Relaxed structures: NdBi2O4Cl

In NdBi2O4Cl, every Bi atom was replaced by As, Y, In or Sb. Each began in the structure of NdBi2O4Cl, and the atoms and the lattice relaxed within its symmetry.

NdBi2O4Cl (P4/mmm), spin-polarized, relaxed in PBEsol (VASP):
{"group": "P4/mmm", "cell": {"a": 3.899, "c": 8.838}, "sites": [["Bi", "2h", 0.5, 0.5, 0.2862], ["Cl", "1b", 0, 0, 0.5], ["Nd", "1a", 0, 0, 0], ["O", "4i", 0, 0.5, 0.1614]]}

NdBi2O4Cl (P4/mmm), spin-polarized, relaxed in BEEF-vdW (VASP):
{"group": "P4/mmm", "cell": {"a": 3.969, "c": 9.226}, "sites": [["Bi", "2h", 0.5, 0.5, 0.279], ["Cl", "1b", 0, 0, 0.5], ["Nd", "1a", 0, 0, 0], ["O", "4i", 0, 0.5, 0.1594]]}

NdBi2O4Cl (P4/mmm), spin-polarized, relaxed in r2SCAN (VASP):
{"group": "P4/mmm", "cell": {"a": 3.917, "c": 9.059}, "sites": [["Bi", "2h", 0.5, 0.5, 0.2814], ["Cl", "1b", 0, 0, 0.5], ["Nd", "1a", 0, 0, 0], ["O", "4i", 0, 0.5, 0.161]]}

NdAs2O4Cl (P4/mmm), spin-polarized, unstable to distortion according to a learned potential, relaxed in BEEF-vdW (VASP):
{"group": "P4/mmm", "cell": {"a": 3.726, "c": 8.769}, "sites": [["As", "2h", 0.5, 0.5, 0.279], ["Cl", "1b", 0, 0, 0.5], ["Nd", "1a", 0, 0, 0], ["O", "4i", 0, 0.5, 0.1749]]}

NdAs2O4Cl (P4/mmm), spin-polarized, unstable to distortion according to a learned potential, relaxed in r2SCAN (VASP):
{"group": "P4/mmm", "cell": {"a": 3.668, "c": 8.635}, "sites": [["As", "2h", 0.5, 0.5, 0.2811], ["Cl", "1b", 0, 0, 0.5], ["Nd", "1a", 0, 0, 0], ["O", "4i", 0, 0.5, 0.1774]]}

NdY2O4Cl (P4/mmm), spin-polarized, unstable to distortion according to a learned potential, relaxed in PBEsol (VASP):
{"group": "P4/mmm", "cell": {"a": 3.895, "c": 8.835}, "sites": [["Cl", "1b", 0, 0, 0.5], ["Nd", "1a", 0, 0, 0], ["O", "4i", 0, 0.5, 0.1616], ["Y", "2h", 0.5, 0.5, 0.2653]]}

NdY2O4Cl (P4/mmm), spin-polarized, unstable to distortion according to a learned potential, relaxed in BEEF-vdW (VASP):
{"group": "P4/mmm", "cell": {"a": 3.975, "c": 9.153}, "sites": [["Cl", "1b", 0, 0, 0.5], ["Nd", "1a", 0, 0, 0], ["O", "4i", 0, 0.5, 0.161], ["Y", "2h", 0.5, 0.5, 0.2586]]}

NdSb2O4Cl (P4/mmm), spin-polarized, relaxed in BEEF-vdW (VASP):
{"group": "P4/mmm", "cell": {"a": 3.867, "c": 9.052}, "sites": [["Cl", "1b", 0, 0, 0.5], ["Nd", "1a", 0, 0, 0], ["O", "4i", 0, 0.5, 0.1659], ["Sb", "2h", 0.5, 0.5, 0.2806]]}

NdSb2O4Cl (P4/mmm), spin-polarized, relaxed in r2SCAN (VASP):
{"group": "P4/mmm", "cell": {"a": 3.814, "c": 8.89}, "sites": [["Cl", "1b", 0, 0, 0.5], ["Nd", "1a", 0, 0, 0], ["O", "4i", 0, 0.5, 0.1678], ["Sb", "2h", 0.5, 0.5, 0.283]]}
